Monoclinic BiSbCl from first principles

This crystal was modelled from BiAsCl (Cm; itself made from BiS2 by substitution) by replacing As by Sb.

Our DFT code relaxed the cell in PBE+D3(BJ), with our DFT code's soft PAW datasets, plane waves to 420 eV, Gaussian smearing of 0.02 eV. That geometry also served for the hybrid HSE06@PBE (GPAW). A copy was also relaxed with the machine-learned potential SevenNet-l3i5+D3(BJ).

Computing times, on virtual CPUs of a shared Intel Xeon (Granite Rapids) server
Method | k-points | One run
PBE+D3(BJ) (our DFT code) | 6×6×6 | 5.9 min on 2 CPUs
r2SCAN+rVV10 (our DFT code) | 6×6×6 | 1.7 min on 6 CPUs
HSE06@PBE (GPAW) | 3×3×3 | not given
SevenNet-l3i5+D3(BJ) | n/a | under 1 s on 1 CPU
One run is the wall time to compute the 12-atom cell from scratch, at fixed geometry with those k-points, plus any analysis of its bands, orbitals and charges, which differs between methods.

A machine-learned potential finds that this structure, once disturbed, distorts and gains at least 49 meV per atom. Spin-orbit coupling is left out of the properties listed below, though the crystal holds Bi.

data_BiSbCl
_symmetry_space_group_name_H-M 'Cm'
_symmetry_Int_Tables_number 8
_cell_length_a 18.563
_cell_length_b 4.225
_cell_length_c 12.178
_cell_angle_alpha 90
_cell_angle_beta 129.86
_cell_angle_gamma 90
loop_
_atom_site_label
_atom_site_fract_x
_atom_site_fract_y
_atom_site_fract_z
Cl1 0.3407 0 0.6561
Cl2 0.9241 0 0.9606
Cl3 0.2248 0 0.8262
Cl4 0.6633 0 0.3488
Sb1 0.7818 0 0.155
Sb2 0.0334 0 0.4179
Sb3 0.091 0 0.0602
Sb4 0.975 0 0.5839
Bi1 0.3274 0 0.424
Bi2 0.3724 0 0.1059
Bi3 0.5841 0 0.8805
Bi4 0.682 0 0.5808

Band gap (eV): PBE+D3(BJ) gives 0.12, HSE06@PBE gives 0.33
Formation energy (eV/atom): PBE+D3(BJ) gives −0.379, SevenNet-l3i5+D3(BJ) gives −0.385
Volume per atom (Å³): PBE+D3(BJ) gives 30.55, SevenNet-l3i5+D3(BJ) gives 29.91

At 0 K, SevenNet-l3i5+D3(BJ) finds a vibration that is very soft or unstable.